Monoclinic KAgSbCl6 from first principles

KAgSbCl6 was derived from KAgBiCl6 (C2) by replacing Bi by Sb.

Method
Our DFT code relaxed the cell in r2SCAN, with our DFT code's soft PAW datasets, plane waves to 500 eV, Gaussian smearing of 0.1 eV. A copy was also relaxed with the hybrid HSE06 (our DFT code) and PBEsol (our DFT code).

Computing times, on virtual CPUs of a shared AMD EPYC server
Method | k-points | One run
r2SCAN (our DFT code) | 5×5×5 | 1.7 min on 1 CPU
PBEsol (our DFT code) | 5×5×5 | 30 s on 1 CPU
MS1 (VASP) | 5×5×5 | not given
r2SCAN+SOC (our DFT code) | 5×5×5 | 88 s on 2 CPUs
HSE06 (our DFT code) | 5×5×5 | 56 s on 6 CPUs
One run is the wall time to compute the 9-atom cell from scratch, at fixed geometry with those k-points, plus any analysis of its bands, orbitals and charges, which differs between methods.

To within 0.02 Å, the relaxed crystal has the higher symmetry P312. In a test of crystals so near a higher symmetry, about one in twenty had stopped over 1 meV per atom short of its minimum. HSE06 tends to make a metal's bands too wide and its moments too large, so a GGA is often nearer to measurement. The density of states is a broadened average over interpolated bands, and can be 20% or more from the value at the Fermi level itself. A review of the runs doubts the density of states, as the average over energy may be far from the value at the Fermi level itself, and can even change the other way. A review of the runs doubts the density of states from LDA (CP2K), as this method may have relaxed the cell to another structure than the given one.

Structure
The crystal is monoclinic, C2 (No. 5), with a = 6.904 Å, b = 11.955 Å, c = 6.665 Å, β = 90.0°. Its sites are Cl 4c (0.367, 0.0027, 0.280), 4c (0.334, 0.3020, 0.280), 4c (0.201, 0.1688, 0.720); K 2a (0, 0.9911, 0); Ag 2b (0, 0.3245, 1/2); Sb 2b (0, 0.6579, 1/2).

Stability
At 0 K, r2SCAN finds no imaginary vibration at the zone centre, though PBEsol finds a vibration that is very soft or unstable.

Properties
Formation energy (eV/atom): r2SCAN gives −1.128, HSE06 gives −1.009, PBEsol gives −0.984
Volume per atom (Å³): r2SCAN gives 30.56, HSE06 gives 31.70, PBEsol gives 30.00
Bulk modulus (GPa): PBEsol gives 14
Density of states at E_F (states/eV per atom): r2SCAN gives 0.60, HSE06 gives 0.60, PBEsol gives 0.64
Shear modulus (GPa): PBEsol gives 4
Debye temperature from elasticity (K): PBEsol gives 126

It has no band gap in r2SCAN, and the states at the Fermi level are mainly Cl p and Sb s. It has none in HSE06 either. Local-orbital LDA in the program CP2K disagrees on the volume per atom, giving 27.36 Å³. M11-L in the program VASP has no result, as it failed a test of convergence. The hybrid HSE06 in the program VASP has no result, as it failed a test of convergence.